WMo2Al (Ama2)

WMo2Al was derived from NbMo2Al (Ama2; itself made from Mo3Al by substitution) by replacing Nb by W.

The geometry is from r2SCAN (VASP, 450 eV cutoff) under symmetry constraints. Values from the machine-learned potential MACE-MPA-0 follow a separate relaxation.

Computing times, on virtual CPUs of a shared server
Method | k-points | One run
r2SCAN (VASP) | 7×7×7 | not given
r2SCAN (GPAW) | 7×7×7 | 2.8 min on 8 CPUs
SCAN (VASP) | 7×7×7 | not given
MACE-MPA-0 | n/a | under 1 s on 1 CPU
One run is the wall time to compute the 8-atom cell from scratch, at fixed geometry with those k-points, plus any analysis of its bands, orbitals and charges, which differs between methods.

The density of states is a broadened average over interpolated bands, and can be 20% or more from the value at the Fermi level itself.

The crystal is orthorhombic (Ama2). Its primitive cell in extended XYZ format, in Å:
8
Lattice="4.9337 0 0 0 3.5147 3.5149 0 -3.5147 3.5149" pbc="T T T"
Al 3.7 1.747 1.757
Al 1.233 -1.747 1.757
W 3.7 0.872 6.147
W 1.233 -0.872 6.147
Mo 3.7 2.631 4.389
Mo 1.233 -2.631 4.389
Mo 0 0 3.525
Mo 2.467 0 3.525

Method | Formation energy (eV/atom) | Volume per atom (Å³) | Bulk modulus (GPa) | Density of states at E_F (states/eV per atom)
r2SCAN | −0.202 | 15.24 | n/a | 0.43
MACE-MPA-0 | −0.205 | 15.36 | 281 | n/a

It has no band gap in r2SCAN, and the states at the Fermi level are mainly Mo d and W d.

At 0 K, MACE-MPA-0 finds no imaginary vibration in a supercell of 64 atoms.